Relaxed structures: NiSiP2

The amount of Sn in NiSiP2 was varied, by putting it in place of one Si atom in cells of 36 and 16 atoms. In each cell the atoms and the lattice relaxed.

NiSiP2 (P3m1), relaxed in LDA (GPAW):
{"group": "P3m1", "cell": {"a": 3.425, "c": 6.348}, "sites": [["Ni", "1b", "1/3", "2/3", 0.0022], ["P", "1a", 0, 0, 0.8696], ["P", "1b", "1/3", "2/3", 0.3484], ["Si", "1a", 0, 0, 0.5152]]}

NiSiP2 (P3m1), relaxed in r2SCAN+SOC (our DFT code):
{"group": "P3m1", "cell": {"a": 3.472, "c": 6.395}, "sites": [["Ni", "1b", "1/3", "2/3", 0], ["P", "1a", 0, 0, 0.8679], ["P", "1b", "1/3", "2/3", 0.3524], ["Si", "1a", 0, 0, 0.515]]}

NiSiP2 (P3m1), relaxed in HISS (our DFT code):
{"group": "P3m1", "cell": {"a": 3.433, "c": 6.423}, "sites": [["Ni", "1b", "1/3", "2/3", 0.0001], ["P", "1a", 0, 0, 0.8643], ["P", "1b", "1/3", "2/3", 0.3553], ["Si", "1a", 0, 0, 0.5157]]}

NiSiP2 (P3m1), relaxed in vdW-DF-cx (SIESTA):
{"group": "P3m1", "cell": {"a": 3.475, "c": 6.456}, "sites": [["Ni", "1b", "1/3", "2/3", 0.0023], ["P", "1a", 0, 0, 0.8684], ["P", "1b", "1/3", "2/3", 0.3493], ["Si", "1a", 0, 0, 0.5153]]}

Sn substituting for Si in NiSiP2 (P3m1), 11.1% Sn, relaxed in r2SCAN (our DFT code):
{"group": "R3m", "cell": {"a": 10.491, "c": 19.26}, "sites": [["Ni", "9b", 0.2153, 0.4306, 0.1149], ["Ni", "9b", 0.218, 0.109, 0.1086], ["Ni", "9b", 0.2208, 0.4417, 0.4424], ["P", "3a", 0, 0, 0.0623], ["P", "3a", 0, 0, 0.4229], ["P", "3a", 0, 0, 0.7353], ["P", "9b", 0.2163, 0.4326, 0.8917], ["P", "9b", 0.2216, 0.4432, 0.5596], ["P", "9b", 0.2217, 0.4434, 0.2311], ["P", "18c", 0.0014, 0.3343, 0.7324], ["Si", "3a", 0, 0, 0.6174], ["Si", "3a", 0, 0, 0.945], ["Si", "18c", 0.0004, 0.33, 0.9483], ["Sn", "3a", 0, 0, 0.2936]]}

Sn substituting for Si in NiSiP2 (P3m1), 11.1% Sn, relaxed in PBEsol (our DFT code):
{"group": "R3m", "cell": {"a": 10.388, "c": 19.246}, "sites": [["Ni", "9b", 0.2019, 0.101, 0.1103], ["Ni", "9b", 0.2134, 0.4267, 0.117], ["Ni", "9b", 0.2189, 0.4377, 0.441], ["P", "3a", 0, 0, 0.0529], ["P", "3a", 0, 0, 0.4273], ["P", "3a", 0, 0, 0.7371], ["P", "9b", 0.2175, 0.435, 0.8915], ["P", "9b", 0.2197, 0.4394, 0.5553], ["P", "9b", 0.2214, 0.4428, 0.2321], ["P", "18c", 0.0076, 0.3386, 0.7334], ["Si", "3a", 0, 0, 0.6192], ["Si", "3a", 0, 0, 0.9368], ["Si", "18c", 0.0008, 0.3279, 0.9489], ["Sn", "3a", 0, 0, 0.2976]]}

Sn substituting for Si in NiSiP2 (P3m1), 11.1% Sn, relaxed in r2SCAN+SOC (our DFT code):
{"group": "R3m", "cell": {"a": 10.489, "c": 19.261}, "sites": [["Ni", "9b", 0.2152, 0.4304, 0.7817], ["Ni", "9b", 0.2174, 0.1087, 0.7753], ["Ni", "9b", 0.2207, 0.4415, 0.1091], ["P", "3a", 0, 0, 0.0896], ["P", "3a", 0, 0, 0.4021], ["P", "3a", 0, 0, 0.7287], ["P", "9b", 0.2164, 0.4327, 0.5584], ["P", "9b", 0.2215, 0.4431, 0.2262], ["P", "9b", 0.2217, 0.4434, 0.8979], ["P", "18c", 0.0016, 0.3344, 0.399], ["Si", "3a", 0, 0, 0.2842], ["Si", "3a", 0, 0, 0.6114], ["Si", "18c", 0.0004, 0.3299, 0.615], ["Sn", "3a", 0, 0, 0.9603]]}

Sn substituting for Si in NiSiP2 (P3m1), 11.1% Sn, relaxed in HISS (our DFT code):
{"group": "R3m", "cell": {"a": 10.351, "c": 19.265}, "sites": [["Ni", "9b", 0.1877, 0.0938, 0.7774], ["Ni", "9b", 0.2113, 0.4225, 0.7833], ["Ni", "9b", 0.2165, 0.4331, 0.1062], ["P", "3a", 0, 0, 0.0912], ["P", "3a", 0, 0, 0.4039], ["P", "3a", 0, 0, 0.7142], ["P", "9b", 0.2176, 0.4352, 0.5608], ["P", "9b", 0.2189, 0.4379, 0.2222], ["P", "9b", 0.2215, 0.4431, 0.9017], ["P", "18c", 0.0132, 0.3429, 0.3992], ["Si", "3a", 0, 0, 0.2874], ["Si", "3a", 0, 0, 0.5994], ["Si", "18c", 0.0071, 0.3404, 0.2826], ["Sn", "3a", 0, 0, 0.9638]]}

Sn substituting for Si in NiSiP2 (P3m1), 11.1% Sn, relaxed in vdW-DF-cx (SIESTA):
{"group": "R3m", "cell": {"a": 10.475, "c": 19.439}, "sites": [["Ni", "9b", 0.1991, 0.0996, 0.777], ["Ni", "9b", 0.2128, 0.4256, 0.7842], ["Ni", "9b", 0.2183, 0.4367, 0.1075], ["P", "3a", 0, 0, 0.0948], ["P", "3a", 0, 0, 0.4042], ["P", "3a", 0, 0, 0.7178], ["P", "9b", 0.2179, 0.4357, 0.558], ["P", "9b", 0.2192, 0.4384, 0.2216], ["P", "9b", 0.2214, 0.4427, 0.8992], ["P", "18c", 0.0085, 0.3394, 0.4], ["Si", "3a", 0, 0, 0.2863], ["Si", "3a", 0, 0, 0.602], ["Si", "18c", 0.0012, 0.3278, 0.6156], ["Sn", "3a", 0, 0, 0.965]]}

Sn substituting for Si in NiSiP2 (P3m1), 25% Sn, relaxed in r2SCAN (our DFT code):
{"group": "P3m1", "cell": {"a": 7.041, "c": 6.465}, "sites": [["Ni", "1c", "2/3", "1/3", 0.99], ["Ni", "3d", 0.1793, 0.3587, 0.0008], ["P", "1a", 0, 0, 0.9355], ["P", "1c", "2/3", "1/3", 0.3457], ["P", "3d", 0.1726, 0.3453, 0.3451], ["P", "3d", 0.5031, 0.0062, 0.8557], ["Si", "3d", 0.0015, 0.5008, 0.5049], ["Sn", "1a", 0, 0, 0.5505]]}

Sn substituting for Si in NiSiP2 (P3m1), 25% Sn, relaxed in PBEsol (our DFT code):
{"group": "P3m1", "cell": {"a": 6.975, "c": 6.463}, "sites": [["Ni", "1b", "1/3", "2/3", 0.0077], ["Ni", "3d", 0.3049, 0.1525, 0.9977], ["P", "1b", "1/3", "2/3", 0.6589], ["P", "1c", "2/3", "1/3", 0.0567], ["P", "3d", 0.1704, 0.3407, 0.1455], ["P", "3d", 0.3237, 0.1619, 0.6579], ["Si", "3d", 0.166, 0.3321, 0.4963], ["Sn", "1c", "2/3", "1/3", 0.4432]]}

Sn substituting for Si in NiSiP2 (P3m1), 25% Sn, relaxed in LDA (GPAW):
{"group": "P3m1", "cell": {"a": 6.934, "c": 6.414}, "sites": [["Ni", "1a", 0, 0, 0.0072], ["Ni", "3d", 0.5135, 0.0271, 0.9976], ["P", "1a", 0, 0, 0.6598], ["P", "1b", "1/3", "2/3", 0.0585], ["P", "3d", 0.3262, 0.1631, 0.1438], ["P", "3d", 0.5048, 0.0097, 0.6586], ["Si", "3d", 0.3343, 0.1672, 0.4959], ["Sn", "1b", "1/3", "2/3", 0.4454]]}

Sn substituting for Si in NiSiP2 (P3m1), 25% Sn, relaxed in r2SCAN+SOC (our DFT code):
{"group": "P3m1", "cell": {"a": 7.041, "c": 6.466}, "sites": [["Ni", "1b", "1/3", "2/3", 0.0098], ["Ni", "3d", 0.3079, 0.154, 0.9991], ["P", "1b", "1/3", "2/3", 0.6542], ["P", "1c", "2/3", "1/3", 0.0647], ["P", "3d", 0.1698, 0.3395, 0.1444], ["P", "3d", 0.3214, 0.1607, 0.6548], ["Si", "3d", 0.1659, 0.3318, 0.4951], ["Sn", "1c", "2/3", "1/3", 0.4496]]}

Sn substituting for Si in NiSiP2 (P3m1), 25% Sn, relaxed in HSE06 (our DFT code):
{"group": "P3m1", "cell": {"a": 6.971, "c": 6.515}, "sites": [["Ni", "1a", 0, 0, 0.9898], ["Ni", "3d", 0.5177, 0.0354, 0.0032], ["P", "1a", 0, 0, 0.3457], ["P", "1b", "1/3", "2/3", 0.9375], ["P", "3d", 0.324, 0.162, 0.8499], ["P", "3d", 0.5047, 0.0094, 0.3468], ["Si", "3d", 0.3341, 0.1671, 0.5041], ["Sn", "1b", "1/3", "2/3", 0.5563]]}

Sn substituting for Si in NiSiP2 (P3m1), 25% Sn, relaxed in HISS (our DFT code):
{"group": "P3m1", "cell": {"a": 6.948, "c": 6.488}, "sites": [["Ni", "1a", 0, 0, 0.0102], ["Ni", "3d", 0.5181, 0.0362, 0.997], ["P", "1a", 0, 0, 0.6524], ["P", "1b", "1/3", "2/3", 0.0658], ["P", "3d", 0.3232, 0.1616, 0.1505], ["P", "3d", 0.5048, 0.0097, 0.6517], ["Si", "3d", 0.334, 0.167, 0.4957], ["Sn", "1b", "1/3", "2/3", 0.4458]]}

Sn substituting for Si in NiSiP2 (P3m1), 25% Sn, relaxed in vdW-DF-cx (SIESTA):
{"group": "P3m1", "cell": {"a": 7.038, "c": 6.529}, "sites": [["Ni", "1c", "2/3", "1/3", 0.9925], ["Ni", "3d", 0.1812, 0.3623, 0.0024], ["P", "1a", 0, 0, 0.9438], ["P", "1c", "2/3", "1/3", 0.341], ["P", "3d", 0.1715, 0.343, 0.3421], ["P", "3d", 0.5037, 0.0075, 0.8542], ["Si", "3d", 0.0013, 0.5007, 0.5036], ["Sn", "1a", 0, 0, 0.5568]]}
